Computed properties of AlGaGe4Sb2 (I-4)

This crystal was derived from GaGe2Sb (I-42d) by replacing 50% of the Ga by Al in an ordered pattern.

How was it computed?
The DFT code relaxed the cell in r2SCAN, with the DFT code's soft PAW datasets, plane waves to 500 eV, Gaussian smearing of 0.1 eV. A copy was also relaxed with the hybrid HSE06 and PBEsol.

Computing times, on virtual CPUs of a shared Intel Xeon server
Method | k-points | One run
r2SCAN | 8×8×8 | 2.9 min on 4 CPUs
PBEsol | 8×8×8 | 3.7 min on 2 CPUs
r2SCAN+SOC | 8×8×8 | 12 min on 4 CPUs
HSE06 | 8×8×8 | 4.8 min on 16 CPUs
One run is the wall time to compute the 8-atom cell from scratch, at fixed geometry with those k-points, plus any analysis of its bands, orbitals and charges, which differs between methods.

Spin-orbit coupling is left out of the properties listed below, though the crystal holds Sb. The hardness isn't simulated, but is estimated as 0.151 times the shear modulus, by Teter's empirical rule. In tests on known covalent crystals, that was typically within 20% of the measured hardness, and at times 50% off. It leaves out the hardening of real samples by alloying, dopants and other defects.

What does the calculation predict?
Property | r2SCAN | HSE06 | PBEsol
Band gap (eV) | 0.26 | 0.54 | 0.00
Formation energy (eV/atom) | 0.004 | 0.003 | 0.053
Volume per atom (Å³) | 26.23 | 26.31 | 26.08
Bulk modulus (GPa) | 58 | n/a | 56
Vickers hardness estimate (GPa) | 5.9 | n/a | 5.0

The r2SCAN gap is so narrow that the bands may be crossed or inverted.

What is known of its stability?
At 0 K, PBEsol finds no imaginary vibration at the zone centre.

Where are the atoms?
The crystal is tetragonal (I-4). Its primitive cell in fractional coordinates:
a, b, c = 7.293, 7.293, 7.293 Å; α, β, γ = 132.03°, 132.03°, 70.19°
Al 0.75 0.25 0.5
Ga 0 0 0
Ge 0.6529 0.6276 0.5291
Ge 0.3724 0.9015 0.0253
Ge 0.0985 0.1238 0.4709
Ge 0.8762 0.3471 0.9747
Sb 0.25 0.75 0.5
Sb 0.5 0.5 0